Relaxed structures: K2ClBr

Biaxial strain was applied to K2ClBr in the (0001) plane. Positive strain is tensile. Indices refer to the conventional cell of the ordered crystal (R-3m). On the cubic axes of the simpler crystal in which Cl and Br aren't told apart, (0001) is of the type {111}. The atoms and the rest of the lattice relaxed, so that the only stress is the imposed one.

K2ClBr (R-3m), relaxed in PBE (Quantum ESPRESSO):
{"group": "R-3m", "cell": {"a": 4.619, "c": 22.682}, "sites": [["Br", "3b", 0, 0, 0.5], ["Cl", "3a", 0, 0, 0], ["K", "6c", 0, 0, 0.2539]]}

K2ClBr (R-3m), -1.6% biaxial strain in the (0001) plane, relaxed in PBE (Quantum ESPRESSO):
{"group": "R-3m", "cell": {"a": 4.546, "c": 23.026}, "sites": [["Br", "3b", 0, 0, 0.5], ["Cl", "3a", 0, 0, 0], ["K", "6c", 0, 0, 0.2539]]}

K2ClBr (R-3m), -0.8% biaxial strain in the (0001) plane, relaxed in PBE (Quantum ESPRESSO):
{"group": "R-3m", "cell": {"a": 4.582, "c": 22.855}, "sites": [["Br", "3b", 0, 0, 0.5], ["Cl", "3a", 0, 0, 0], ["K", "6c", 0, 0, 0.2539]]}

K2ClBr (R-3m), +0.8% biaxial strain in the (0001) plane, relaxed in PBE (Quantum ESPRESSO):
{"group": "R-3m", "cell": {"a": 4.656, "c": 22.507}, "sites": [["Br", "3b", 0, 0, 0.5], ["Cl", "3a", 0, 0, 0], ["K", "6c", 0, 0, 0.2539]]}

K2ClBr (R-3m), +1.6% biaxial strain in the (0001) plane, relaxed in PBE (Quantum ESPRESSO):
{"group": "R-3m", "cell": {"a": 4.693, "c": 22.33}, "sites": [["Br", "3b", 0, 0, 0.5], ["Cl", "3a", 0, 0, 0], ["K", "6c", 0, 0, 0.2539]]}

K2ClBr (R-3m), +1.6% biaxial strain in the (0001) plane, other dimensions held, relaxed in PBE (Quantum ESPRESSO):
{"group": "R-3m", "cell": {"a": 4.693, "c": 22.682}, "sites": [["Br", "3b", 0, 0, 0.5], ["Cl", "3a", 0, 0, 0], ["K", "6c", 0, 0, 0.2538]]}
